Relaxed structures: LuTiNO2

In LuTiNO2, every Ti atom was replaced by Si, Zr or Hf. Each began in the structure of LuTiNO2, and the atoms and the lattice relaxed within its symmetry.

LuTiNO2 (Imma), unstable to distortion according to a learned potential, relaxed in PBEsol (VASP):
{"group": "Imma", "cell": {"a": 5.336, "b": 7.694, "c": 5.386}, "sites": [["Lu", "4e", 0, 0.25, 0.9782], ["N", "4e", 0, 0.25, 0.3898], ["O", "8g", 0.25, 0.066, 0.75], ["Ti", "4b", 0, 0, 0.5]]}

LuSiNO2 (Imma), unstable to distortion according to a learned potential, relaxed in PBEsol (VASP):
{"group": "Imma", "cell": {"a": 5.04, "b": 7.187, "c": 5.159}, "sites": [["Lu", "4e", 0, 0.25, 0.9966], ["N", "4e", 0, 0.25, 0.4263], ["O", "8g", 0.25, 0.0419, 0.75], ["Si", "4b", 0, 0, 0.5]]}

LuZrNO2 (Imma), unstable to distortion according to a learned potential, relaxed in PBEsol (VASP):
{"group": "Imma", "cell": {"a": 5.626, "b": 8.175, "c": 5.563}, "sites": [["Lu", "4e", 0, 0.25, 0.0305], ["N", "4e", 0, 0.25, 0.6368], ["O", "8g", 0.25, 0.0825, 0.25], ["Zr", "4b", 0, 0, 0.5]]}

LuHfNO2 (Imma), unstable to distortion according to a learned potential, relaxed in PBEsol (VASP):
{"group": "Imma", "cell": {"a": 5.577, "b": 8.116, "c": 5.531}, "sites": [["Hf", "4b", 0, 0, 0.5], ["Lu", "4e", 0, 0.25, 0.0268], ["N", "4e", 0, 0.25, 0.6315], ["O", "8g", 0.25, 0.0789, 0.25]]}

LuSiNO2 (Imma), held on the lattice of LuTiNO2, relaxed in r2SCAN (VASP):
{"group": "Imma", "cell": {"a": 5.367, "b": 7.734, "c": 5.409}, "sites": [["Lu", "4e", 0, 0.25, 0.9908], ["N", "4e", 0, 0.25, 0.418], ["O", "8g", 0.25, 0.0471, 0.75], ["Si", "4b", 0, 0, 0.5]]}

LuSiNO2 (Imma), held on the lattice of LuTiNO2, relaxed in PBEsol (VASP):
{"group": "Imma", "cell": {"a": 5.336, "b": 7.694, "c": 5.386}, "sites": [["Lu", "4e", 0, 0.25, 0.9897], ["N", "4e", 0, 0.25, 0.4171], ["O", "8g", 0.25, 0.0485, 0.75], ["Si", "4b", 0, 0, 0.5]]}
